Computed properties of SiGe3S4 (C2)

SiGe3S4 was built from SiSe (Imma) by replacing Se by S, then replacing 75% of the Si by Ge in an ordered pattern.

How was it computed?
The geometry is from HSE06+D3 (VASP, 500 eV cutoff) under symmetry constraints. Single-point runs followed with G0W0@r2SCAN (VASP). Values from r2SCAN+D3(BJ) (VASP) follow a separate relaxation.

Computing times, on virtual CPUs of a shared Intel Xeon server
Method | k-points | One run
HSE06+D3 (VASP) | 3×3×3 | 9.4 min on 16 CPUs
r2SCAN+D3(BJ) (VASP) | 7×7×7 | 4.3 min on 6 CPUs
SCAN (VASP) | 7×7×7 | 7.3 min on 1 CPU
G0W0@r2SCAN (VASP) | 3×3×3 | 33 min on 16 CPUs
evGW0@r2SCAN (VASP) | 2×2×2 | 7.6 min on 16 CPUs
One run is the wall time to compute the 8-atom cell from scratch, at fixed geometry with those k-points, plus any analysis of its bands, orbitals and charges, which differs between methods. Semilocal runs correct the energies, forces and stresses of HSE06+D3 (VASP) for a coarse k-mesh, and a single run's time leaves them out.

A machine-learned potential finds that this structure, once disturbed, distorts and gains at least 22 meV per atom. The G0W0@r2SCAN gap is rough, as its basis and k-mesh aren't fully converged. The formation energy's elemental references include the S8 molecule. HSE06+D3 (VASP): In tests on layered crystals, this functional mostly had a layer's own lattice within 1%, but put the layers 2 to 3% too far apart. The HSE06+D3 k-mesh is coarse, which can put its gap about 0.05 eV off.

Where are the atoms?
The crystal is monoclinic, C2 (No. 5), with a = 5.307 Å, b = 15.140 Å, c = 5.307 Å, β = 100.6°. Its sites are Ge 4c (0.257, 0.1686, 0.243), 2b (0, 0.0831, 1/2); Si 2a (0, 0.5764, 0); S 4c (0.244, 0.4878, 0.244), 2b (0, 0.7639, 1/2), 2a (0, 0.2638, 0).

What does the calculation predict?
Band gap (eV): HSE06+D3 gives 0.95, G0W0@r2SCAN gives 1.18, r2SCAN+D3(BJ) gives 0.41
Formation energy (eV/atom): r2SCAN+D3(BJ) gives −0.362
Volume per atom (Å³): HSE06+D3 gives 26.19, r2SCAN+D3(BJ) gives 25.37
Harmonic-mean electron mass (m_e): r2SCAN+D3(BJ) gives 0.184

In HSE06+D3 the gap is indirect; the valence edge is mainly S p and Ge p. The self-consistent evGW0@r2SCAN in the program VASP gives a band gap of 1.14 eV. Rev-vdW-DF2 in the program VASP disagrees on the band gap, giving 0.10 eV. LDA in the program GPAW disagrees on the band gap, giving 0.11 eV.